Relaxed structures: Zr2S

In Zr2S, every Zr atom was replaced by Ti or Hf. Each began in the structure of Zr2S, and the atoms and the lattice relaxed within its symmetry.

Zr2S (P-3m1), relaxed in optB88-vdW (VASP):
{"group": "P-3m1", "cell": {"a": 3.521, "c": 5.685}, "sites": [["S", "1a", 0, 0, 0], ["Zr", "2d", "1/3", "2/3", 0.2855]]}

Ti2S (P-3m1), relaxed in optB88-vdW (VASP):
{"group": "P-3m1", "cell": {"a": 3.28, "c": 5.219}, "sites": [["S", "1a", 0, 0, 0], ["Ti", "2d", "1/3", "2/3", 0.2954]]}

Ti2S (P-3m1), relaxed in r2SCAN+SOC (our DFT code):
{"group": "P-3m1", "cell": {"a": 3.286, "c": 5.182}, "sites": [["S", "1a", 0, 0, 0], ["Ti", "2d", "1/3", "2/3", 0.2897]]}

Hf2S (P-3m1), relaxed in optB88-vdW (VASP):
{"group": "P-3m1", "cell": {"a": 3.428, "c": 5.718}, "sites": [["Hf", "2d", "1/3", "2/3", 0.2963], ["S", "1a", 0, 0, 0]]}

Hf2S (P-3m1), relaxed in r2SCAN+SOC (our DFT code):
{"group": "P-3m1", "cell": {"a": 3.429, "c": 5.674}, "sites": [["Hf", "2d", "1/3", "2/3", 0.2933], ["S", "1a", 0, 0, 0]]}

Ti2S (P-3m1), held on the lattice of Zr2S, relaxed in r2SCAN (our DFT code):
{"group": "P-3m1", "cell": {"a": 3.53, "c": 5.652}, "sites": [["S", "1a", 0, 0, 0], ["Ti", "2d", "1/3", "2/3", 0.2867]]}

Ti2S (P-3m1), held on the lattice of Zr2S, relaxed in PBEsol (our DFT code):
{"group": "P-3m1", "cell": {"a": 3.515, "c": 5.516}, "sites": [["S", "1a", 0, 0, 0], ["Ti", "2d", "1/3", "2/3", 0.2633]]}

Ti2S (P-3m1), held on the lattice of Zr2S, relaxed in optB88-vdW (VASP):
{"group": "P-3m1", "cell": {"a": 3.521, "c": 5.686}, "sites": [["S", "1a", 0, 0, 0], ["Ti", "2d", "1/3", "2/3", 0.2936]]}

Ti2S (P-3m1), held on the lattice of Zr2S, relaxed in r2SCAN-L (VASP):
{"group": "P-3m1", "cell": {"a": 3.508, "c": 5.724}, "sites": [["S", "1a", 0, 0, 0], ["Ti", "2d", "1/3", "2/3", 0.2958]]}

Ti2S (P-3m1), held on the lattice of Zr2S, relaxed in r2SCAN+SOC (our DFT code):
{"group": "P-3m1", "cell": {"a": 3.53, "c": 5.651}, "sites": [["S", "1a", 0, 0, 0], ["Ti", "2d", "1/3", "2/3", 0.2871]]}
